Relaxed structures: HfMoO4

One point defect at a time was put into HfMoO4: Mo-on-Hf antisite; Xe interstitial. The perfect cell has 24 atoms. Its lattice was held, and the atoms relaxed.

A neutral Mo-on-Hf antisite in HfMoO4 (I41/amd), 24-atom cell, spin-polarized, relaxed in r2SCAN:
{"group": "C222", "cell": {"a": 7.063, "b": 9.993, "c": 7.063}, "sites": [["Hf", "2a", 0, 0, 0], ["Hf", "4k", 0.25, 0.25, 0.2512], ["Mo", "2b", 0, 0.5, 0], ["Mo", "2c", 0, 0.5, 0.5], ["Mo", "2d", 0, 0, 0.5], ["Mo", "4k", 0.25, 0.25, 0.7486], ["O", "8l", 0.0023, 0.1255, 0.7468], ["O", "8l", 0.0026, 0.3766, 0.7492], ["O", "8l", 0.247, 0.3747, 0.9976], ["O", "8l", 0.2494, 0.3764, 0.5025]]}

A neutral Mo-on-Hf antisite in HfMoO4 (I41/amd), 24-atom cell, spin-polarized, relaxed in PBEsol:
{"group": "C222", "cell": {"a": 7.032, "b": 9.952, "c": 7.032}, "sites": [["Hf", "2a", 0, 0, 0], ["Hf", "4k", 0.25, 0.25, 0.2515], ["Mo", "2b", 0, 0.5, 0], ["Mo", "2c", 0, 0.5, 0.5], ["Mo", "2d", 0, 0, 0.5], ["Mo", "4k", 0.25, 0.25, 0.7486], ["O", "8l", 0.0029, 0.1255, 0.7462], ["O", "8l", 0.0032, 0.3769, 0.7491], ["O", "8l", 0.2464, 0.3747, 0.9971], ["O", "8l", 0.2493, 0.3767, 0.5031]]}

A neutral Mo-on-Hf antisite in HfMoO4 (I41/amd), 24-atom cell, spin-polarized, relaxed in r2SCAN+rVV10:
{"group": "C222", "cell": {"a": 7.047, "b": 9.97, "c": 7.047}, "sites": [["Hf", "2a", 0, 0, 0], ["Hf", "4k", 0.25, 0.25, 0.2512], ["Mo", "2b", 0, 0.5, 0], ["Mo", "2c", 0, 0.5, 0.5], ["Mo", "2d", 0, 0, 0.5], ["Mo", "4k", 0.25, 0.25, 0.7486], ["O", "8l", 0.0024, 0.1255, 0.7468], ["O", "8l", 0.0026, 0.3766, 0.7492], ["O", "8l", 0.247, 0.3747, 0.9975], ["O", "8l", 0.2494, 0.3764, 0.5025]]}

A neutral Mo-on-Hf antisite in HfMoO4 (I41/amd), 24-atom cell, spin-polarized, relaxed in HSE06:
{"group": "C222", "cell": {"a": 7.042, "b": 9.96, "c": 7.042}, "sites": [["Hf", "2a", 0, 0, 0], ["Hf", "4k", 0.25, 0.25, 0.2516], ["Mo", "2b", 0, 0.5, 0], ["Mo", "2c", 0, 0.5, 0.5], ["Mo", "2d", 0, 0, 0.5], ["Mo", "4k", 0.25, 0.25, 0.7485], ["O", "8l", 0.003, 0.1255, 0.746], ["O", "8l", 0.0032, 0.3769, 0.7491], ["O", "8l", 0.2463, 0.3747, 0.9969], ["O", "8l", 0.2493, 0.3767, 0.5031]]}

A neutral Xe interstitial in HfMoO4 (I41/amd), 24-atom cell, spin-polarized, relaxed in r2SCAN (doubtful):
25
Lattice="2.497 2.497 -4.9963 2.497 2.497 4.9963 4.9941 -4.9941 0" pbc="T T T"
O 6.044 -0.663 -4.234
Mo 2.548 2.116 -4.242
O 4.171 1.089 -3.577
O 8.176 -1.497 -2.572
O 6.607 -3.276 -2.487
O 6.151 -0.982 -1.71
O 6.245 1.414 -1.68
O 3.744 -1.408 -1.585
O 3.61 1.029 -1.278
O 4.773 3.117 -0.575
Hf 7.578 -2.355 -0.543
Mo 5.005 -0.051 -0.458
O 1.518 0.76 0.221
O 8.026 -0.504 0.268
O 5.919 -1.682 0.578
O 5.93 1.247 0.845
O 3.816 -0.654 0.902
O 3.448 2.028 1.208
Hf 7.527 0.507 1.905
Mo 4.692 -2.209 1.972
Hf 2.614 0.448 2.174
Mo 5.129 2.548 2.269
O 3.937 1.571 3.346
Xe 6.813 -1.644 3.377
Hf 4.576 0.27 4.628

A neutral Xe interstitial in HfMoO4 (I41/amd), 24-atom cell, spin-polarized, relaxed in PBEsol:
25
Lattice="2.4862 2.4862 -4.9761 2.4862 2.4862 4.9761 4.9725 -4.9725 0" pbc="T T T"
Mo 2.576 2.058 -4.264
O 5.955 -0.564 -4.231
O 4.224 1.115 -3.417
O 8.109 -1.473 -2.62
O 6.632 -3.291 -2.487
O 6.141 -0.983 -1.708
O 3.732 -1.427 -1.563
O 6.225 1.36 -1.641
O 3.535 0.916 -1.193
O 4.685 3.062 -0.686
Hf 7.545 -2.35 -0.568
Mo 4.994 -0.068 -0.486
O 8.003 -0.495 0.233
O 1.532 0.742 0.202
O 5.892 -1.682 0.555
O 5.876 1.23 0.848
O 3.898 -0.574 0.959
O 3.45 2.063 1.189
Hf 7.541 0.495 1.859
Mo 4.677 -2.198 1.96
Hf 2.592 0.482 2.15
Mo 5.131 2.497 2.272
O 3.899 1.593 3.321
Xe 6.775 -1.607 3.386
Hf 4.423 0.313 4.685

A neutral Xe interstitial in HfMoO4 (I41/amd), 24-atom cell, spin-polarized, relaxed in r2SCAN+rVV10 (doubtful):
25
Lattice="2.4914 2.4914 -4.9851 2.4914 2.4914 4.9851 4.9829 -4.9829 0" pbc="T T T"
O 6.039 -0.667 -4.228
Mo 2.542 2.111 -4.236
O 4.167 1.085 -3.567
O 8.154 -1.495 -2.567
O 6.59 -3.27 -2.482
O 6.137 -0.982 -1.707
O 6.229 1.41 -1.674
O 3.734 -1.41 -1.58
O 3.602 1.027 -1.277
O 4.759 3.105 -0.578
Hf 7.557 -2.352 -0.545
Mo 4.995 -0.049 -0.457
O 1.516 0.767 0.221
O 8.006 -0.502 0.259
O 5.909 -1.671 0.581
O 5.916 1.247 0.842
O 3.804 -0.652 0.899
O 3.442 2.024 1.207
Hf 7.507 0.501 1.899
Mo 4.682 -2.203 1.971
Hf 2.607 0.448 2.174
Mo 5.118 2.542 2.262
O 3.926 1.577 3.349
Xe 6.8 -1.644 3.369
Hf 4.574 0.268 4.618
